Crystal record: In3Sb3SeS8 (Cm)

This crystal was modelled from In3Sb3SeTe8 (Cm; itself made from Sb2Te3 by substitution) by replacing Te by S.

The geometry is from PBE+D3(BJ) (VASP, 450 eV cutoff) under symmetry constraints. Single-point runs followed with MS2 (VASP). Values from the machine-learned potential MACE-MPA-0+D3(BJ) follow a separate relaxation.

Computing times, on virtual CPUs of a shared server
Method | k-points | One run
PBE+D3(BJ) (VASP) | 6×6×3 | 3.2 min on 4 CPUs
MS2 (VASP) | 6×6×3 | 5.1 min on 8 CPUs
MACE-MPA-0+D3(BJ) | n/a | under 1 s on 1 CPU
One run is the wall time to compute the 15-atom cell from scratch, at fixed geometry with those k-points, plus any analysis of its bands, orbitals and charges, which differs between methods.

The formation energy's elemental references include the S8 molecule.

Monoclinic, Cm (No. 8), with a = 20.144 Å, b = 3.844 Å, c = 10.101 Å, β = 117.0°
Se 2a (0.1915, 0, 0.3546)
In 2a (0.5977, 0, 0.1971), 2a (0.7327, 0, 0.8015), 2a (0.2654, 0, 0.1925)
Sb 2a (0.4031, 0, 0.8072), 2a (0.9293, 0, 0.1943), 2a (0.0711, 0, 0.8070)
S 2a (0.4764, 0, 0.6491), 2a (0.8548, 0, 0.3408), 2a (0.0102, 0, 0.0130), 2a (0.1445, 0, 0.6509), 2a (0.5175, 0, 0.3462), 2a (0.6717, 0, 0.0048), 2a (0.8143, 0, 0.6550), 2a (0.3196, 0, 0.9859)

Sb has 6 S at 2.54 to 2.97 Å.

Method | Band gap (eV) | Formation energy (eV/atom) | Volume per atom (Å³) | Bulk modulus (GPa)
PBE+D3(BJ) | 0.48 | −0.489 | 23.23 | n/a
MACE-MPA-0+D3(BJ) | n/a | −0.511 | 23.03 | 41
MS2 | 0.65 | n/a | n/a | n/a

In PBE+D3(BJ) the gap is indirect; the valence edge is mainly S p and Sb s; the conduction edge is mainly S p, In s and Sb p.

At 0 K, MACE-MPA-0+D3(BJ) finds no imaginary vibration in a supercell of 60 atoms.